Relaxed structures: CO2

In CO2, every O atom was replaced by S or Se. Each began in the structure of CO2, and the atoms and the lattice relaxed within its symmetry.

CS2 (Pbcn), relaxed in HSE06+D3 (VASP):
{"group": "Pbcn", "cell": {"a": 6.097, "b": 8.007, "c": 7.459}, "sites": [["C", "4c", 0, 0.1377, 0.75], ["S", "8d", 0.2185, 0.1383, 0.646]]}

CS2 (Pbcn), relaxed in rev-vdW-DF2 (VASP):
{"group": "Pbcn", "cell": {"a": 5.823, "b": 7.591, "c": 6.979}, "sites": [["C", "4c", 0, 0.1372, 0.75], ["S", "8d", 0.2276, 0.1387, 0.6331]]}

CS2 (Pbcn), relaxed in r2SCAN+D3(BJ) (VASP):
{"group": "Pbcn", "cell": {"a": 5.853, "b": 7.673, "c": 6.979}, "sites": [["C", "4c", 0, 0.1375, 0.75], ["S", "8d", 0.225, 0.1389, 0.6337]]}

CSe2 (Pbcn), relaxed in HSE06+D3 (VASP):
{"group": "Pbcn", "cell": {"a": 6.308, "b": 8.321, "c": 7.822}, "sites": [["C", "4c", 0, 0.1417, 0.75], ["Se", "8d", 0.2268, 0.1431, 0.6358]]}

CSe2 (Pbcn), relaxed in rev-vdW-DF2 (VASP):
{"group": "Pbcn", "cell": {"a": 6.059, "b": 7.895, "c": 7.29}, "sites": [["C", "4c", 0, 0.1393, 0.75], ["Se", "8d", 0.2368, 0.1428, 0.6226]]}
